Computed properties of TiNbCo4 (R3m)

TiNbCo4 was modelled from TiCo2 (Fd-3m) by making a 1 + 1 superlattice of Ti and Nb (001) planes, then rearranging the Nb and Ti atoms into a pattern of space group R3m.

How was it computed?
We optimised the atoms and lattice with plane-wave r2SCAN in VASP, keeping the symmetry. For comparison we relaxed it with PBEsol (VASP) and the machine-learned potential PET-OMat-S.

Computing times, on virtual CPUs of a shared Intel Xeon server
Method | k-points | One run
r2SCAN (VASP) | 5×5×5 | 14 min on 16 CPUs
PBEsol (VASP) | 5×5×5 | 5.1 min on 16 CPUs
PET-OMat-S | n/a | under 1 s on 1 CPU
One run is the wall time to compute the 24-atom cell from scratch, at fixed geometry with those k-points, plus any analysis of its bands, orbitals and charges, which differs between methods.

r2SCAN tends to overstate a metal's moments. The density of states is a broadened average over interpolated bands, and can be 20% or more from the value at the Fermi level itself. The spins were started parallel, and another order may lie lower.

What does the calculation predict?
Property | Method and value
Formation energy (eV/atom) | PBEsol gives −0.274, PET-OMat-S gives −0.234
Spin moment per atom (μB) | PBEsol gives 0.15
Volume per atom (Å³) | PBEsol gives 11.94, PET-OMat-S gives 12.44
Bulk modulus (GPa) | PET-OMat-S gives 195
Density of states within 0.4 eV of E_F (states/eV per atom) | PBEsol gives 1.44

What is known of its stability?
At 0 K, PET-OMat-S finds no imaginary vibration at the zone centre. In r2SCAN another ordering, of space group P4122, lies 4 meV/atom lower.

Where are the atoms?
data_TiNbCo4
_symmetry_space_group_name_H-M 'R3m'
_symmetry_Int_Tables_number 160
_cell_length_a 9.504
_cell_length_b 9.504
_cell_length_c 11.66
_cell_angle_alpha 90
_cell_angle_beta 90
_cell_angle_gamma 120
loop_
_atom_site_label
_atom_site_fract_x
_atom_site_fract_y
_atom_site_fract_z
Nb1 0.501 0.0019 0.2505
Ti1 0 0 0.2492
Nb2 0 0 0.9973
Ti2 0.002 0.501 0.0001
Co1 0.001 0.2504 0.1265
Co2 0.1658 0.0829 0.4578
Co3 0.4984 0.2492 0.123
Co4 0.3297 0.1649 0.2922
Co5 0 0 0.6242